Relaxed structures: GeSiO4

One point defect at a time was put into strained GeSiO4: O vacancy (next to 1 Ge and 2 Si); O vacancy (next to 2 Ge and 1 Si); Ge-on-Si antisite. The perfect cell has 24 atoms. Its lattice was held, and the atoms relaxed.

GeSiO4 (Cmmm), under -1.5% of biaxial strain in the (001) plane ({001} on the underlying tetragonal axes), relaxed in PBEsol (GPAW):
{"group": "Cmmm", "cell": {"a": 5.971, "b": 6.037, "c": 2.826}, "sites": [["Ge", "2a", 0, 0, 0], ["O", "4h", 0.2041, 0, 0.5], ["O", "4i", 0, 0.3127, 0], ["Si", "2c", 0, 0.5, 0.5]]}

A neutral O vacancy (next to 1 Ge and 2 Si) in GeSiO4 (Cmmm), under -1.5% of biaxial strain in the (001) plane ({001} on the underlying tetragonal axes), 24-atom cell, relaxed in PBEsol (GPAW):
{"group": "Imm2", "cell": {"a": 5.971, "b": 11.304, "c": 6.037}, "sites": [["Ge", "2a", 0, 0, 0.0017], ["Ge", "2b", 0, 0.5, 0.8875], ["Ge", "4d", 0, 0.2539, 0.0041], ["O", "2a", 0, 0, 0.3157], ["O", "2a", 0, 0, 0.6932], ["O", "2b", 0, 0.5, 0.3544], ["O", "4d", 0, 0.2479, 0.6901], ["O", "4d", 0, 0.2488, 0.314], ["O", "8e", 0.2032, 0.378, 0.0024], ["O", "8e", 0.2052, 0.1258, 0.0117], ["Si", "4d", 0, 0.1231, 0.5047], ["Si", "4d", 0, 0.3694, 0.489]]}

A neutral O vacancy (next to 2 Ge and 1 Si) in GeSiO4 (Cmmm), under -1.5% of biaxial strain in the (001) plane ({001} on the underlying tetragonal axes), 24-atom cell, relaxed in PBEsol (GPAW):
{"group": "Imm2", "cell": {"a": 6.037, "b": 11.304, "c": 5.971}, "sites": [["Ge", "4d", 0, 0.1266, 0.994], ["Ge", "4d", 0, 0.385, 0.0228], ["O", "2a", 0, 0, 0.2004], ["O", "2a", 0, 0, 0.7938], ["O", "2b", 0, 0.5, 0.7912], ["O", "4d", 0, 0.2478, 0.2055], ["O", "4d", 0, 0.2558, 0.7985], ["O", "8e", 0.1856, 0.3777, 0.4858], ["O", "8e", 0.1866, 0.1242, 0.5028], ["Si", "2a", 0, 0, 0.4974], ["Si", "2b", 0, 0.5, 0.5111], ["Si", "4d", 0, 0.2496, 0.5032]]}

A neutral Ge-on-Si antisite in GeSiO4 (Cmmm), under -1.5% of biaxial strain in the (001) plane ({001} on the underlying tetragonal axes), 24-atom cell, relaxed in PBEsol (GPAW):
{"group": "Immm", "cell": {"a": 5.971, "b": 6.037, "c": 11.304}, "sites": [["Ge", "2d", 0, 0.5, 0], ["Ge", "4i", 0, 0, 0.1258], ["Ge", "4i", 0, 0, 0.3735], ["O", "4e", 0.2029, 0, 0], ["O", "4f", 0.1958, 0, 0.5], ["O", "8l", 0, 0.3083, 0.1315], ["O", "8l", 0, 0.3129, 0.3758], ["O", "8m", 0.2047, 0, 0.25], ["Si", "2b", 0, 0.5, 0.5], ["Si", "4j", 0, 0.5, 0.2526]]}
